Relaxed structures: Co2Ag3Al2

Biaxial strain was applied to Co2Ag3Al2 in the (001) plane. Positive strain is tensile. Indices refer to the conventional cell of the ordered crystal (C2/m). The atoms and the rest of the lattice relaxed, so that the only stress is the imposed one.

Co2Ag3Al2 (C2/m), relaxed in PBEsol (VASP):
{"group": "C2/m", "cell": {"a": 8.989, "b": 2.838, "c": 7.665, "beta": 91.65}, "sites": [["Ag", "2c", 0, 0, 0.5], ["Ag", "4i", 0.2255, 0.5, 0.3405], ["Al", "4i", 0.1359, 0, 0.0721], ["Co", "4i", 0.0683, 0.5, 0.8284]]}

Co2Ag3Al2 (C2/m), -0.8% biaxial strain in the (001) plane, relaxed in r2SCAN (VASP):
{"group": "C2/m", "cell": {"a": 8.897, "b": 2.826, "c": 7.922, "beta": 92.02}, "sites": [["Ag", "2c", 0, 0, 0.5], ["Ag", "4i", 0.2257, 0.5, 0.3386], ["Al", "4i", 0.138, 0, 0.0718], ["Co", "4i", 0.0689, 0.5, 0.8361]]}

Co2Ag3Al2 (C2/m), -0.8% biaxial strain in the (001) plane, relaxed in PBEsol (VASP):
{"group": "C2/m", "cell": {"a": 8.916, "b": 2.815, "c": 7.769, "beta": 92.16}, "sites": [["Ag", "2c", 0, 0, 0.5], ["Ag", "4i", 0.225, 0.5, 0.3405], ["Al", "4i", 0.1368, 0, 0.0725], ["Co", "4i", 0.0691, 0.5, 0.8297]]}

Co2Ag3Al2 (C2/m), -1.6% biaxial strain in the (001) plane, relaxed in r2SCAN (VASP):
{"group": "C2/m", "cell": {"a": 8.825, "b": 2.803, "c": 8.033, "beta": 92.39}, "sites": [["Ag", "2c", 0, 0, 0.5], ["Ag", "4i", 0.2253, 0.5, 0.3381], ["Al", "4i", 0.1388, 0, 0.0722], ["Co", "4i", 0.0697, 0.5, 0.8376]]}

Co2Ag3Al2 (C2/m), -1.6% biaxial strain in the (001) plane, relaxed in PBEsol (VASP):
{"group": "C2/m", "cell": {"a": 8.844, "b": 2.793, "c": 7.872, "beta": 92.65}, "sites": [["Ag", "2c", 0, 0, 0.5], ["Ag", "4i", 0.2244, 0.5, 0.3404], ["Al", "4i", 0.1377, 0, 0.0728], ["Co", "4i", 0.0699, 0.5, 0.8307]]}

Co2Ag3Al2 (C2/m), -2.4% biaxial strain in the (001) plane, relaxed in r2SCAN (VASP):
{"group": "C2/m", "cell": {"a": 8.754, "b": 2.78, "c": 8.143, "beta": 92.73}, "sites": [["Ag", "2c", 0, 0, 0.5], ["Ag", "4i", 0.2248, 0.5, 0.3375], ["Al", "4i", 0.1396, 0, 0.0725], ["Co", "4i", 0.0704, 0.5, 0.8389]]}

Co2Ag3Al2 (C2/m), -2.4% biaxial strain in the (001) plane, relaxed in PBEsol (VASP):
{"group": "C2/m", "cell": {"a": 8.773, "b": 2.77, "c": 7.976, "beta": 93.07}, "sites": [["Ag", "2c", 0, 0, 0.5], ["Ag", "4i", 0.2238, 0.5, 0.34], ["Al", "4i", 0.1385, 0, 0.073], ["Co", "4i", 0.0706, 0.5, 0.8317]]}

Co2Ag3Al2 (C2/m), -2.4% biaxial strain in the (001) plane, other dimensions held, relaxed in r2SCAN (VASP):
{"group": "C2/m", "cell": {"a": 8.754, "b": 2.78, "c": 7.813, "beta": 91.53}, "sites": [["Ag", "2c", 0, 0, 0.5], ["Ag", "4i", 0.2253, 0.5, 0.3389], ["Al", "4i", 0.1382, 0, 0.0718], ["Co", "4i", 0.069, 0.5, 0.8337]]}

Co2Ag3Al2 (C2/m), -2.4% biaxial strain in the (001) plane, other dimensions held, relaxed in PBEsol (VASP):
{"group": "C2/m", "cell": {"a": 8.772, "b": 2.77, "c": 7.666, "beta": 91.61}, "sites": [["Ag", "2c", 0, 0, 0.5], ["Ag", "4i", 0.2247, 0.5, 0.3406], ["Al", "4i", 0.1372, 0, 0.0723], ["Co", "4i", 0.069, 0.5, 0.8278]]}
